Tetragonal CsK2RhO2 from first principles

The starting structure is a calculated one, made by putting other elements into a structure from the Materials Project or the Crystallography Open Database and relaxing it with the learned potential PET-OMat.

How was it computed?
The geometry is from PBEsol (Quantum ESPRESSO, 45 Ry cutoff) under symmetry constraints. Single-point runs followed with PBEsol+SOC (VASP). Values from the hybrid HSE06 (VASP) follow a separate relaxation.

Computing times, on virtual CPUs of a shared AMD EPYC server
Method | k-points | One run
PBEsol (Quantum ESPRESSO) | 6×6×6 | 3.8 min on 4 CPUs
PBEsol+SOC (VASP) | 6×6×6 | not given
r2SCAN (VASP) | 6×6×6 | not given
TM (VASP) | 6×6×6 | not given
DD-r2SCANH (VASP) | 4×4×4 | not given
HSE06 (VASP) | 3×3×3 | not given
One run is the wall time to compute the 6-atom cell from scratch, at fixed geometry with those k-points, plus any analysis of its bands, orbitals and charges, which differs between methods. One run of DD-r2SCANH (VASP) leaves out the run for its permittivity. Semilocal runs correct the energies, forces and stresses of HSE06 (VASP) for a coarse k-mesh, and a single run's time leaves them out.

The HSE06 k-mesh is coarse, which can put its gap about 0.05 eV off. Bulk CsK2RhO2 was computed with parallel spins. At its relaxed geometry under PBEsol, the lower of two antiparallel starts ends within 15 meV per magnetic atom, so the true order is left open.

Where are the atoms?
The crystal is tetragonal, I4/mmm (No. 139), with a = 5.295 Å, c = 9.771 Å. Its sites are O 4e (0, 0, 0.308); K 4d (0, 1/2, 1/4); Rh 2b (0, 0, 1/2); Cs 2a (0, 0, 0).

What does the calculation predict?
Property | Method and value
Band gap (eV) | PBEsol gives 0.84, HSE06 gives 2.68, PBEsol+SOC gives 0.73
Formation energy (eV/atom) | PBEsol gives −0.945, HSE06 gives −1.048
Spin moment per atom (μB) | PBEsol gives 0.33, HSE06 gives 0.33, PBEsol+SOC gives 0.33
Volume per atom (Å³) | PBEsol gives 22.83, HSE06 gives 24.07

In PBEsol the valence edge is mainly Rh d and O p; the conduction edge is mainly Rh d and O p. The hybrid DD-r2SCANH in the program VASP disagrees on the band gap, giving 3.55 eV. PBEsol+DMFT in the program w2dynamics has no result, as its self-consistent loop didn't settle.

What is known of its stability?
At 0 K, PBEsol finds no imaginary vibration at the zone centre, though the machine-learned potential MACE-MPA-0 finds a vibration that is very soft or unstable.